Relaxed structures: Ge5Si

In Ge5Si, one Si atom in 8 was replaced by Al, Ga or Sn. All runs used one cell of 48 atoms, in which the atoms and the lattice relaxed.

Ge5Si (P-6m2), relaxed in r2SCAN (our DFT code):
{"group": "P-6m2", "cell": {"a": 3.965, "c": 19.639}, "sites": [["Ge", "2g", 0, 0, 0.1055], ["Ge", "2g", 0, 0, 0.2313], ["Ge", "2g", 0, 0, 0.4374], ["Ge", "2h", "1/3", "2/3", 0.0627], ["Ge", "2h", "1/3", "2/3", 0.3943], ["Si", "2h", "1/3", "2/3", 0.2714]]}

Ge5Si (P-6m2), relaxed in PBEsol (our DFT code):
{"group": "P-6m2", "cell": {"a": 3.969, "c": 19.576}, "sites": [["Ge", "2g", 0, 0, 0.1055], ["Ge", "2g", 0, 0, 0.2315], ["Ge", "2g", 0, 0, 0.4373], ["Ge", "2h", "1/3", "2/3", 0.0629], ["Ge", "2h", "1/3", "2/3", 0.3942], ["Si", "2h", "1/3", "2/3", 0.2711]]}

Ge5Si (P-6m2), relaxed in r2SCAN+D3(BJ) (our DFT code):
{"group": "P-6m2", "cell": {"a": 3.948, "c": 19.558}, "sites": [["Ge", "2g", 0, 0, 0.1055], ["Ge", "2g", 0, 0, 0.2313], ["Ge", "2g", 0, 0, 0.4374], ["Ge", "2h", "1/3", "2/3", 0.0627], ["Ge", "2h", "1/3", "2/3", 0.3942], ["Si", "2h", "1/3", "2/3", 0.2713]]}

Ge5Si (P-6m2), relaxed in PBE0-1/3 (our DFT code):
{"group": "P-6m2", "cell": {"a": 3.955, "c": 19.594}, "sites": [["Ge", "2g", 0, 0, 0.1055], ["Ge", "2g", 0, 0, 0.2312], ["Ge", "2g", 0, 0, 0.4373], ["Ge", "2h", "1/3", "2/3", 0.0628], ["Ge", "2h", "1/3", "2/3", 0.3943], ["Si", "2h", "1/3", "2/3", 0.2713]]}

Ge5Si (P-6m2), relaxed in HSE06 (our DFT code):
{"group": "P-6m2", "cell": {"a": 3.973, "c": 19.672}, "sites": [["Ge", "2g", 0, 0, 0.1056], ["Ge", "2g", 0, 0, 0.2314], ["Ge", "2g", 0, 0, 0.4373], ["Ge", "2h", "1/3", "2/3", 0.0628], ["Ge", "2h", "1/3", "2/3", 0.3943], ["Si", "2h", "1/3", "2/3", 0.2713]]}

Ge5Si (P-6m2), relaxed in LDA (CP2K):
{"group": "P-6m2", "cell": {"a": 3.91, "c": 19.366}, "sites": [["Ge", "2g", 0, 0, 0.1053], ["Ge", "2g", 0, 0, 0.2311], ["Ge", "2g", 0, 0, 0.4374], ["Ge", "2h", "1/3", "2/3", 0.0627], ["Ge", "2h", "1/3", "2/3", 0.3945], ["Si", "2h", "1/3", "2/3", 0.2713]]}

Al substituting for Si in Ge5Si (P-6m2), 1 in 8, relaxed in r2SCAN (our DFT code):
{"group": "P3m1", "cell": {"a": 7.941, "c": 19.673}, "sites": [["Al", "1a", 0, 0, 0.7287], ["Ge", "1a", 0, 0, 0.0618], ["Ge", "1a", 0, 0, 0.3945], ["Ge", "1a", 0, 0, 0.6041], ["Ge", "1a", 0, 0, 0.9363], ["Ge", "1b", "1/3", "2/3", 0.1059], ["Ge", "1b", "1/3", "2/3", 0.2312], ["Ge", "1b", "1/3", "2/3", 0.4381], ["Ge", "1b", "1/3", "2/3", 0.5638], ["Ge", "1b", "1/3", "2/3", 0.7679], ["Ge", "1b", "1/3", "2/3", 0.894], ["Ge", "3d", 0.0003, 0.5002, 0.063], ["Ge", "3d", 0.0004, 0.5002, 0.938], ["Ge", "3d", 0.0007, 0.5003, 0.3937], ["Ge", "3d", 0.3326, 0.1663, 0.5616], ["Ge", "3d", 0.3328, 0.1664, 0.1056], ["Ge", "3d", 0.333, 0.1665, 0.2312], ["Ge", "3d", 0.335, 0.1675, 0.4368], ["Ge", "3d", 0.3358, 0.1679, 0.7693], ["Ge", "3d", 0.3361, 0.168, 0.8941], ["Ge", "3d", 0.5008, 0.0017, 0.6065], ["Si", "1a", 0, 0, 0.2716], ["Si", "3d", 0.0003, 0.5001, 0.271], ["Si", "3d", 0.5021, 0.0042, 0.7299]]}

Al substituting for Si in Ge5Si (P-6m2), 1 in 8, relaxed in PBEsol (our DFT code):
{"group": "P3m1", "cell": {"a": 7.938, "c": 19.646}, "sites": [["Al", "1a", 0, 0, 0.7288], ["Ge", "1a", 0, 0, 0.0616], ["Ge", "1a", 0, 0, 0.3946], ["Ge", "1a", 0, 0, 0.6041], ["Ge", "1a", 0, 0, 0.936], ["Ge", "1b", "1/3", "2/3", 0.106], ["Ge", "1b", "1/3", "2/3", 0.2314], ["Ge", "1b", "1/3", "2/3", 0.4381], ["Ge", "1b", "1/3", "2/3", 0.5639], ["Ge", "1b", "1/3", "2/3", 0.7675], ["Ge", "1b", "1/3", "2/3", 0.8938], ["Ge", "3d", 0.0003, 0.5002, 0.0631], ["Ge", "3d", 0.0006, 0.5003, 0.938], ["Ge", "3d", 0.0009, 0.5004, 0.3936], ["Ge", "3d", 0.3326, 0.1663, 0.1057], ["Ge", "3d", 0.3327, 0.1664, 0.5616], ["Ge", "3d", 0.3328, 0.1664, 0.2314], ["Ge", "3d", 0.3352, 0.1676, 0.4368], ["Ge", "3d", 0.3357, 0.1678, 0.7691], ["Ge", "3d", 0.3363, 0.1681, 0.8941], ["Ge", "3d", 0.5009, 0.0017, 0.6066], ["Si", "1a", 0, 0, 0.2717], ["Si", "3d", 0.0002, 0.5001, 0.2709], ["Si", "3d", 0.5021, 0.0043, 0.73]]}

Al substituting for Si in Ge5Si (P-6m2), 1 in 8, relaxed in r2SCAN+D3(BJ) (our DFT code):
{"group": "P3m1", "cell": {"a": 7.907, "c": 19.592}, "sites": [["Al", "1a", 0, 0, 0.7287], ["Ge", "1a", 0, 0, 0.0618], ["Ge", "1a", 0, 0, 0.3945], ["Ge", "1a", 0, 0, 0.6041], ["Ge", "1a", 0, 0, 0.9363], ["Ge", "1b", "1/3", "2/3", 0.1059], ["Ge", "1b", "1/3", "2/3", 0.2312], ["Ge", "1b", "1/3", "2/3", 0.4381], ["Ge", "1b", "1/3", "2/3", 0.5638], ["Ge", "1b", "1/3", "2/3", 0.7678], ["Ge", "1b", "1/3", "2/3", 0.8939], ["Ge", "3d", 0.0004, 0.5002, 0.063], ["Ge", "3d", 0.0005, 0.5002, 0.938], ["Ge", "3d", 0.0007, 0.5004, 0.3936], ["Ge", "3d", 0.3327, 0.1663, 0.5616], ["Ge", "3d", 0.3327, 0.1664, 0.1056], ["Ge", "3d", 0.3329, 0.1665, 0.2312], ["Ge", "3d", 0.335, 0.1675, 0.4368], ["Ge", "3d", 0.3358, 0.1679, 0.7694], ["Ge", "3d", 0.3361, 0.168, 0.8941], ["Ge", "3d", 0.5008, 0.0017, 0.6065], ["Si", "1a", 0, 0, 0.2716], ["Si", "3d", 0.0002, 0.5001, 0.271], ["Si", "3d", 0.5021, 0.0042, 0.7299]]}

Al substituting for Si in Ge5Si (P-6m2), 1 in 8, relaxed in HSE06 (our DFT code):
{"group": "P3m1", "cell": {"a": 7.949, "c": 19.74}, "sites": [["Al", "1a", 0, 0, 0.7283], ["Ge", "1a", 0, 0, 0.0617], ["Ge", "1a", 0, 0, 0.3944], ["Ge", "1a", 0, 0, 0.6042], ["Ge", "1a", 0, 0, 0.9365], ["Ge", "1b", "1/3", "2/3", 0.1062], ["Ge", "1b", "1/3", "2/3", 0.2311], ["Ge", "1b", "1/3", "2/3", 0.4381], ["Ge", "1b", "1/3", "2/3", 0.5635], ["Ge", "1b", "1/3", "2/3", 0.768], ["Ge", "1b", "1/3", "2/3", 0.8938], ["Ge", "3d", 0.0004, 0.5002, 0.0631], ["Ge", "3d", 0.0006, 0.5003, 0.9383], ["Ge", "3d", 0.0007, 0.5004, 0.3934], ["Ge", "3d", 0.3327, 0.1663, 0.5613], ["Ge", "3d", 0.3327, 0.1664, 0.1058], ["Ge", "3d", 0.3329, 0.1665, 0.2312], ["Ge", "3d", 0.3351, 0.1676, 0.4368], ["Ge", "3d", 0.3363, 0.1682, 0.7697], ["Ge", "3d", 0.3364, 0.1682, 0.894], ["Ge", "3d", 0.5009, 0.0017, 0.6066], ["Si", "1a", 0, 0, 0.2717], ["Si", "3d", 0.0003, 0.5002, 0.271], ["Si", "3d", 0.502, 0.0039, 0.7296]]}

Al substituting for Si in Ge5Si (P-6m2), 1 in 8, relaxed in LDA (CP2K):
{"group": "P3m1", "cell": {"a": 7.831, "c": 19.402}, "sites": [["Al", "1a", 0, 0, 0.7286], ["Ge", "1a", 0, 0, 0.0617], ["Ge", "1a", 0, 0, 0.3948], ["Ge", "1a", 0, 0, 0.604], ["Ge", "1a", 0, 0, 0.9363], ["Ge", "1b", "1/3", "2/3", 0.1058], ["Ge", "1b", "1/3", "2/3", 0.231], ["Ge", "1b", "1/3", "2/3", 0.4381], ["Ge", "1b", "1/3", "2/3", 0.5638], ["Ge", "1b", "1/3", "2/3", 0.768], ["Ge", "1b", "1/3", "2/3", 0.8941], ["Ge", "3d", 0.0004, 0.5002, 0.063], ["Ge", "3d", 0.0005, 0.5003, 0.9381], ["Ge", "3d", 0.0008, 0.5004, 0.3938], ["Ge", "3d", 0.3326, 0.1663, 0.5615], ["Ge", "3d", 0.3327, 0.1663, 0.1054], ["Ge", "3d", 0.3329, 0.1664, 0.2309], ["Ge", "3d", 0.3351, 0.1675, 0.4368], ["Ge", "3d", 0.3351, 0.1676, 0.7696], ["Ge", "3d", 0.3362, 0.1681, 0.8944], ["Ge", "3d", 0.5009, 0.0017, 0.6062], ["Si", "1a", 0, 0, 0.2716], ["Si", "3d", 0.0003, 0.5001, 0.2709], ["Si", "3d", 0.5021, 0.0043, 0.7299]]}

Ga substituting for Si in Ge5Si (P-6m2), 1 in 8, relaxed in r2SCAN (our DFT code):
{"group": "P3m1", "cell": {"a": 7.935, "c": 19.662}, "sites": [["Ga", "1a", 0, 0, 0.7287], ["Ge", "1a", 0, 0, 0.0618], ["Ge", "1a", 0, 0, 0.3945], ["Ge", "1a", 0, 0, 0.6052], ["Ge", "1a", 0, 0, 0.9363], ["Ge", "1b", "1/3", "2/3", 0.1058], ["Ge", "1b", "1/3", "2/3", 0.2312], ["Ge", "1b", "1/3", "2/3", 0.438], ["Ge", "1b", "1/3", "2/3", 0.5636], ["Ge", "1b", "1/3", "2/3", 0.768], ["Ge", "1b", "1/3", "2/3", 0.894], ["Ge", "3d", 0.0002, 0.5001, 0.9378], ["Ge", "3d", 0.0003, 0.5001, 0.0629], ["Ge", "3d", 0.0005, 0.5003, 0.3938], ["Ge", "3d", 0.3323, 0.1661, 0.5619], ["Ge", "3d", 0.3328, 0.1664, 0.1056], ["Ge", "3d", 0.333, 0.1665, 0.2312], ["Ge", "3d", 0.3338, 0.1669, 0.7689], ["Ge", "3d", 0.3347, 0.1673, 0.4371], ["Ge", "3d", 0.3355, 0.1678, 0.8939], ["Ge", "3d", 0.5007, 0.0014, 0.6065], ["Si", "1a", 0, 0, 0.2716], ["Si", "3d", 0.0002, 0.5001, 0.2711], ["Si", "3d", 0.5018, 0.0037, 0.7298]]}

Ga substituting for Si in Ge5Si (P-6m2), 1 in 8, relaxed in PBEsol (our DFT code):
{"group": "P3m1", "cell": {"a": 7.932, "c": 19.635}, "sites": [["Ga", "1a", 0, 0, 0.7288], ["Ge", "1a", 0, 0, 0.0617], ["Ge", "1a", 0, 0, 0.3946], ["Ge", "1a", 0, 0, 0.6053], ["Ge", "1a", 0, 0, 0.9361], ["Ge", "1b", "1/3", "2/3", 0.1059], ["Ge", "1b", "1/3", "2/3", 0.2313], ["Ge", "1b", "1/3", "2/3", 0.4381], ["Ge", "1b", "1/3", "2/3", 0.5638], ["Ge", "1b", "1/3", "2/3", 0.7676], ["Ge", "1b", "1/3", "2/3", 0.8938], ["Ge", "3d", 0.0002, 0.5001, 0.9377], ["Ge", "3d", 0.0003, 0.5001, 0.063], ["Ge", "3d", 0.0007, 0.5003, 0.3937], ["Ge", "3d", 0.3323, 0.1662, 0.562], ["Ge", "3d", 0.3327, 0.1664, 0.1056], ["Ge", "3d", 0.3329, 0.1665, 0.2314], ["Ge", "3d", 0.3334, 0.1667, 0.7687], ["Ge", "3d", 0.3348, 0.1674, 0.437], ["Ge", "3d", 0.3356, 0.1678, 0.8938], ["Ge", "3d", 0.5008, 0.0015, 0.6066], ["Si", "1a", 0, 0, 0.2717], ["Si", "3d", 0.0002, 0.5001, 0.271], ["Si", "3d", 0.5019, 0.0039, 0.7299]]}

Ga substituting for Si in Ge5Si (P-6m2), 1 in 8, relaxed in r2SCAN+D3(BJ) (our DFT code):
{"group": "P3m1", "cell": {"a": 7.901, "c": 19.581}, "sites": [["Ga", "1a", 0, 0, 0.7286], ["Ge", "1a", 0, 0, 0.0618], ["Ge", "1a", 0, 0, 0.3945], ["Ge", "1a", 0, 0, 0.6052], ["Ge", "1a", 0, 0, 0.9363], ["Ge", "1b", "1/3", "2/3", 0.1058], ["Ge", "1b", "1/3", "2/3", 0.2312], ["Ge", "1b", "1/3", "2/3", 0.4381], ["Ge", "1b", "1/3", "2/3", 0.5636], ["Ge", "1b", "1/3", "2/3", 0.7679], ["Ge", "1b", "1/3", "2/3", 0.894], ["Ge", "3d", 0.0002, 0.5001, 0.9378], ["Ge", "3d", 0.0003, 0.5001, 0.0629], ["Ge", "3d", 0.0006, 0.5003, 0.3938], ["Ge", "3d", 0.3323, 0.1662, 0.5619], ["Ge", "3d", 0.3328, 0.1664, 0.1056], ["Ge", "3d", 0.333, 0.1665, 0.2312], ["Ge", "3d", 0.3337, 0.1669, 0.769], ["Ge", "3d", 0.3347, 0.1673, 0.4371], ["Ge", "3d", 0.3355, 0.1677, 0.8939], ["Ge", "3d", 0.5007, 0.0014, 0.6065], ["Si", "1a", 0, 0, 0.2716], ["Si", "3d", 0.0002, 0.5001, 0.271], ["Si", "3d", 0.5018, 0.0037, 0.7298]]}

Ga substituting for Si in Ge5Si (P-6m2), 1 in 8, relaxed in HSE06 (our DFT code):
{"group": "P3m1", "cell": {"a": 7.945, "c": 19.732}, "sites": [["Ga", "1a", 0, 0, 0.7282], ["Ge", "1a", 0, 0, 0.0618], ["Ge", "1a", 0, 0, 0.3943], ["Ge", "1a", 0, 0, 0.6052], ["Ge", "1a", 0, 0, 0.9365], ["Ge", "1b", "1/3", "2/3", 0.1061], ["Ge", "1b", "1/3", "2/3", 0.2312], ["Ge", "1b", "1/3", "2/3", 0.438], ["Ge", "1b", "1/3", "2/3", 0.5634], ["Ge", "1b", "1/3", "2/3", 0.7681], ["Ge", "1b", "1/3", "2/3", 0.8938], ["Ge", "3d", 0.0003, 0.5002, 0.9382], ["Ge", "3d", 0.0004, 0.5002, 0.063], ["Ge", "3d", 0.0006, 0.5003, 0.3935], ["Ge", "3d", 0.3325, 0.1662, 0.5616], ["Ge", "3d", 0.3328, 0.1664, 0.1058], ["Ge", "3d", 0.333, 0.1665, 0.2312], ["Ge", "3d", 0.3347, 0.1674, 0.7694], ["Ge", "3d", 0.3349, 0.1674, 0.437], ["Ge", "3d", 0.336, 0.168, 0.8939], ["Ge", "3d", 0.5007, 0.0015, 0.6066], ["Si", "1a", 0, 0, 0.2717], ["Si", "3d", 0.0003, 0.5001, 0.2711], ["Si", "3d", 0.5017, 0.0034, 0.7295]]}

Ga substituting for Si in Ge5Si (P-6m2), 1 in 8, relaxed in LDA (CP2K):
{"group": "P3m1", "cell": {"a": 7.826, "c": 19.39}, "sites": [["Ga", "1a", 0, 0, 0.7285], ["Ge", "1a", 0, 0, 0.0618], ["Ge", "1a", 0, 0, 0.3947], ["Ge", "1a", 0, 0, 0.6051], ["Ge", "1a", 0, 0, 0.9363], ["Ge", "1b", "1/3", "2/3", 0.1057], ["Ge", "1b", "1/3", "2/3", 0.2309], ["Ge", "1b", "1/3", "2/3", 0.4381], ["Ge", "1b", "1/3", "2/3", 0.5637], ["Ge", "1b", "1/3", "2/3", 0.7681], ["Ge", "1b", "1/3", "2/3", 0.8941], ["Ge", "3d", 0.0002, 0.5001, 0.9379], ["Ge", "3d", 0.0003, 0.5002, 0.0629], ["Ge", "3d", 0.0006, 0.5003, 0.394], ["Ge", "3d", 0.3323, 0.1661, 0.5618], ["Ge", "3d", 0.3328, 0.1664, 0.1054], ["Ge", "3d", 0.333, 0.1665, 0.2309], ["Ge", "3d", 0.3332, 0.1666, 0.7692], ["Ge", "3d", 0.3348, 0.1674, 0.4371], ["Ge", "3d", 0.3355, 0.1678, 0.8941], ["Ge", "3d", 0.5008, 0.0015, 0.6063], ["Si", "1a", 0, 0, 0.2716], ["Si", "3d", 0.0002, 0.5001, 0.271], ["Si", "3d", 0.5019, 0.0038, 0.7298]]}

Sn substituting for Si in Ge5Si (P-6m2), 1 in 8, relaxed in r2SCAN (our DFT code):
{"group": "P3m1", "cell": {"a": 7.965, "c": 19.721}, "sites": [["Ge", "1a", 0, 0, 0.0623], ["Ge", "1a", 0, 0, 0.3945], ["Ge", "1a", 0, 0, 0.5963], ["Ge", "1a", 0, 0, 0.9367], ["Ge", "1b", "1/3", "2/3", 0.1063], ["Ge", "1b", "1/3", "2/3", 0.2312], ["Ge", "1b", "1/3", "2/3", 0.4371], ["Ge", "1b", "1/3", "2/3", 0.5628], ["Ge", "1b", "1/3", "2/3", 0.7691], ["Ge", "1b", "1/3", "2/3", 0.8952], ["Ge", "3d", 0.0003, 0.5002, 0.064], ["Ge", "3d", 0.0009, 0.5004, 0.393], ["Ge", "3d", 0.0011, 0.5005, 0.9391], ["Ge", "3d", 0.3325, 0.1663, 0.1058], ["Ge", "3d", 0.3326, 0.1663, 0.2313], ["Ge", "3d", 0.3357, 0.1679, 0.4356], ["Ge", "3d", 0.3364, 0.1682, 0.8966], ["Ge", "3d", 0.3371, 0.1685, 0.5603], ["Ge", "3d", 0.3503, 0.1752, 0.7718], ["Ge", "3d", 0.5002, 0.0004, 0.6058], ["Si", "1a", 0, 0, 0.2717], ["Si", "3d", 0.0002, 0.5001, 0.2706], ["Si", "3d", 0.5007, 0.0015, 0.7292], ["Sn", "1a", 0, 0, 0.7275]]}

Sn substituting for Si in Ge5Si (P-6m2), 1 in 8, relaxed in PBEsol (our DFT code):
{"group": "P3m1", "cell": {"a": 7.976, "c": 19.666}, "sites": [["Ge", "1a", 0, 0, 0.0623], ["Ge", "1a", 0, 0, 0.3946], ["Ge", "1a", 0, 0, 0.596], ["Ge", "1a", 0, 0, 0.9365], ["Ge", "1b", "1/3", "2/3", 0.1064], ["Ge", "1b", "1/3", "2/3", 0.2315], ["Ge", "1b", "1/3", "2/3", 0.4368], ["Ge", "1b", "1/3", "2/3", 0.5626], ["Ge", "1b", "1/3", "2/3", 0.7691], ["Ge", "1b", "1/3", "2/3", 0.8953], ["Ge", "3d", 0.0002, 0.5001, 0.0645], ["Ge", "3d", 0.001, 0.5005, 0.3927], ["Ge", "3d", 0.0012, 0.5006, 0.9393], ["Ge", "3d", 0.3322, 0.1661, 0.106], ["Ge", "3d", 0.3325, 0.1662, 0.2316], ["Ge", "3d", 0.3361, 0.1681, 0.4353], ["Ge", "3d", 0.3366, 0.1683, 0.8967], ["Ge", "3d", 0.3376, 0.1688, 0.5603], ["Ge", "3d", 0.3509, 0.1755, 0.7718], ["Ge", "3d", 0.5001, 0.0002, 0.6058], ["Si", "1a", 0, 0, 0.2717], ["Si", "3d", 0, 0.5, 0.2702], ["Si", "3d", 0.5006, 0.0011, 0.7291], ["Sn", "1a", 0, 0, 0.7276]]}

Sn substituting for Si in Ge5Si (P-6m2), 1 in 8, relaxed in r2SCAN+D3(BJ) (our DFT code):
{"group": "P3m1", "cell": {"a": 7.931, "c": 19.64}, "sites": [["Ge", "1a", 0, 0, 0.0623], ["Ge", "1a", 0, 0, 0.3945], ["Ge", "1a", 0, 0, 0.5962], ["Ge", "1a", 0, 0, 0.9367], ["Ge", "1b", "1/3", "2/3", 0.1063], ["Ge", "1b", "1/3", "2/3", 0.2312], ["Ge", "1b", "1/3", "2/3", 0.4372], ["Ge", "1b", "1/3", "2/3", 0.5628], ["Ge", "1b", "1/3", "2/3", 0.7692], ["Ge", "1b", "1/3", "2/3", 0.8952], ["Ge", "3d", 0.0003, 0.5002, 0.064], ["Ge", "3d", 0.0009, 0.5005, 0.3929], ["Ge", "3d", 0.0011, 0.5006, 0.9392], ["Ge", "3d", 0.3325, 0.1662, 0.1058], ["Ge", "3d", 0.3326, 0.1663, 0.2313], ["Ge", "3d", 0.3358, 0.1679, 0.4357], ["Ge", "3d", 0.3363, 0.1682, 0.8966], ["Ge", "3d", 0.3372, 0.1686, 0.5603], ["Ge", "3d", 0.3504, 0.1752, 0.7718], ["Ge", "3d", 0.5002, 0.0004, 0.6058], ["Si", "1a", 0, 0, 0.2717], ["Si", "3d", 0.0002, 0.5001, 0.2706], ["Si", "3d", 0.5007, 0.0013, 0.7292], ["Sn", "1a", 0, 0, 0.7275]]}

Sn substituting for Si in Ge5Si (P-6m2), 1 in 8, relaxed in PBE0-1/3 (our DFT code):
{"group": "P3m1", "cell": {"a": 7.944, "c": 19.673}, "sites": [["Ge", "1a", 0, 0, 0.0623], ["Ge", "1a", 0, 0, 0.3946], ["Ge", "1a", 0, 0, 0.5965], ["Ge", "1a", 0, 0, 0.9366], ["Ge", "1b", "1/3", "2/3", 0.1061], ["Ge", "1b", "1/3", "2/3", 0.231], ["Ge", "1b", "1/3", "2/3", 0.4372], ["Ge", "1b", "1/3", "2/3", 0.5629], ["Ge", "1b", "1/3", "2/3", 0.7694], ["Ge", "1b", "1/3", "2/3", 0.8953], ["Ge", "3d", 0.0004, 0.5002, 0.064], ["Ge", "3d", 0.0009, 0.5005, 0.3931], ["Ge", "3d", 0.001, 0.5005, 0.9391], ["Ge", "3d", 0.3325, 0.1663, 0.1058], ["Ge", "3d", 0.3327, 0.1664, 0.2312], ["Ge", "3d", 0.3357, 0.1679, 0.4357], ["Ge", "3d", 0.3363, 0.1682, 0.8965], ["Ge", "3d", 0.337, 0.1685, 0.5604], ["Ge", "3d", 0.3499, 0.1749, 0.7718], ["Ge", "3d", 0.5003, 0.0006, 0.6057], ["Si", "1a", 0, 0, 0.2716], ["Si", "3d", 0.0004, 0.5002, 0.2706], ["Si", "3d", 0.5006, 0.0012, 0.7292], ["Sn", "1a", 0, 0, 0.7277]]}

Sn substituting for Si in Ge5Si (P-6m2), 1 in 8, relaxed in HSE06 (our DFT code):
{"group": "P3m1", "cell": {"a": 7.98, "c": 19.752}, "sites": [["Ge", "1a", 0, 0, 0.0623], ["Ge", "1a", 0, 0, 0.3946], ["Ge", "1a", 0, 0, 0.5964], ["Ge", "1a", 0, 0, 0.9366], ["Ge", "1b", "1/3", "2/3", 0.1062], ["Ge", "1b", "1/3", "2/3", 0.2312], ["Ge", "1b", "1/3", "2/3", 0.4371], ["Ge", "1b", "1/3", "2/3", 0.5629], ["Ge", "1b", "1/3", "2/3", 0.7692], ["Ge", "1b", "1/3", "2/3", 0.8952], ["Ge", "3d", 0.0004, 0.5002, 0.064], ["Ge", "3d", 0.0009, 0.5005, 0.393], ["Ge", "3d", 0.001, 0.5005, 0.939], ["Ge", "3d", 0.3325, 0.1663, 0.1058], ["Ge", "3d", 0.3327, 0.1663, 0.2314], ["Ge", "3d", 0.3358, 0.1679, 0.4356], ["Ge", "3d", 0.3364, 0.1682, 0.8965], ["Ge", "3d", 0.3371, 0.1685, 0.5604], ["Ge", "3d", 0.3501, 0.175, 0.7717], ["Ge", "3d", 0.5003, 0.0005, 0.6058], ["Si", "1a", 0, 0, 0.2716], ["Si", "3d", 0.0003, 0.5002, 0.2706], ["Si", "3d", 0.5006, 0.0013, 0.7292], ["Sn", "1a", 0, 0, 0.7277]]}

Sn substituting for Si in Ge5Si (P-6m2), 1 in 8, relaxed in LDA (CP2K):
{"group": "P3m1", "cell": {"a": 7.857, "c": 19.431}, "sites": [["Ge", "1a", 0, 0, 0.0624], ["Ge", "1a", 0, 0, 0.3948], ["Ge", "1a", 0, 0, 0.5965], ["Ge", "1a", 0, 0, 0.9367], ["Ge", "1b", "1/3", "2/3", 0.1061], ["Ge", "1b", "1/3", "2/3", 0.2311], ["Ge", "1b", "1/3", "2/3", 0.437], ["Ge", "1b", "1/3", "2/3", 0.5626], ["Ge", "1b", "1/3", "2/3", 0.7694], ["Ge", "1b", "1/3", "2/3", 0.8954], ["Ge", "3d", 0.0003, 0.5002, 0.0641], ["Ge", "3d", 0.0008, 0.5004, 0.3931], ["Ge", "3d", 0.0011, 0.5005, 0.9392], ["Ge", "3d", 0.3325, 0.1662, 0.1056], ["Ge", "3d", 0.3326, 0.1663, 0.2311], ["Ge", "3d", 0.3357, 0.1679, 0.4357], ["Ge", "3d", 0.3363, 0.1681, 0.8967], ["Ge", "3d", 0.337, 0.1685, 0.5604], ["Ge", "3d", 0.3494, 0.1747, 0.7719], ["Ge", "3d", 0.5001, 0.0002, 0.6056], ["Si", "1a", 0, 0, 0.2717], ["Si", "3d", 0.0001, 0.5001, 0.2704], ["Si", "3d", 0.5006, 0.0011, 0.7291], ["Sn", "1a", 0, 0, 0.7276]]}
